Relaxed structures: SnF2

Films of SnF2 with (001) faces were cut to different thicknesses. Each has the bulk's composition, and bare surfaces. The in-plane lattice was held at the bulk's, and all atoms relaxed.

SnF2 (P41212), relaxed in PBEsol (GPAW):
{"group": "P4_12_12", "cell": {"a": 5.049, "c": 8.247}, "sites": [["F", "8b", 0.1386, 0.2554, 0.1713], ["Sn", "4a", 0.0139, 0.0139, 0.5]]}

SnF2 (P41212), relaxed in LDA (CP2K):
{"group": "P4_12_12", "cell": {"a": 4.943, "c": 7.996}, "sites": [["F", "8b", 0.1351, 0.2487, 0.1772], ["Sn", "4a", 0.0256, 0.0256, 0.5]]}

The (001) surface of SnF2 (P41212), 6.1 Å film, relaxed in PBEsol (GPAW):
9
Lattice="5.0491 0 0 0 5.0491 0 0 0 18.3199" pbc="T T F"
F 4.112 3.79 7.007
Sn 2.287 2.892 7.338
F 1.419 0.692 7.785
F 3.611 1.906 8.875
Sn 5.005 5.005 9.16
F 1.906 3.611 9.445
F 0.692 1.419 10.535
Sn 2.892 2.287 10.982
F 3.79 4.112 11.313

The (001) surface of SnF2 (P41212), 6.1 Å film, relaxed in LDA (CP2K):
9
Lattice="4.943 0 0 0 4.943 0 0 0 18.3199" pbc="T T F"
F 4.097 3.665 7.058
Sn 2.234 2.826 7.318
F 1.434 0.641 7.774
F 3.534 1.861 8.903
Sn 4.881 4.881 9.16
F 1.861 3.534 9.417
F 0.641 1.434 10.546
Sn 2.826 2.234 11.002
F 3.665 4.097 11.262

The (001) surface of SnF2 (P41212), 8.2 Å film, relaxed in PBEsol (GPAW):
12
Lattice="5.0491 0 0 0 5.0491 0 0 0 20.3654" pbc="T T F"
Sn 2.227 2.563 6.682
F 0.797 0.898 7.135
F 3.783 4.114 7.115
F 3.304 1.61 8.172
F 1.25 3.436 8.29
Sn 4.779 0.003 8.675
Sn 2.794 2.528 11.69
F 1.275 0.911 12.076
F 4.27 4.135 12.193
F 1.727 3.423 13.231
F 3.791 1.589 13.251
Sn 0.298 0.038 13.684

The (001) surface of SnF2 (P41212), 10.2 Å film, relaxed in PBEsol (GPAW):
15
Lattice="5.0491 0 0 0 5.0491 0 0 0 22.4108" pbc="T T F"
Sn 2.521 2.27 7.165
F 4.046 3.874 7.567
F 1.321 0.429 7.68
F 3.826 1.435 8.539
F 1.579 2.898 8.922
Sn 0.012 4.779 9.188
F 2.476 4.62 10.891
Sn 2.467 2.582 11.205
F 0.43 2.573 11.52
Sn 0.27 5.037 13.223
F 2.151 3.47 13.488
F 3.614 1.223 13.872
F 4.621 3.728 14.731
F 1.175 1.003 14.844
Sn 2.78 2.528 15.246

The (001) surface of SnF2 (P41212), 10.2 Å film, relaxed in LDA (CP2K):
15
Lattice="4.943 0 0 0 4.943 0 0 0 22.4108" pbc="T T F"
Sn 2.454 2.227 7.256
F 1.333 0.341 7.749
F 3.889 3.891 7.656
F 3.779 1.512 8.674
F 1.458 2.753 9.008
Sn 0.016 4.689 9.285
F 2.478 4.494 10.827
Sn 2.488 2.455 11.205
F 0.449 2.465 11.584
Sn 0.253 4.927 13.126
F 2.19 3.485 13.402
F 3.431 1.164 13.737
F 4.602 3.61 14.662
F 1.052 1.054 14.755
Sn 2.716 2.489 15.155
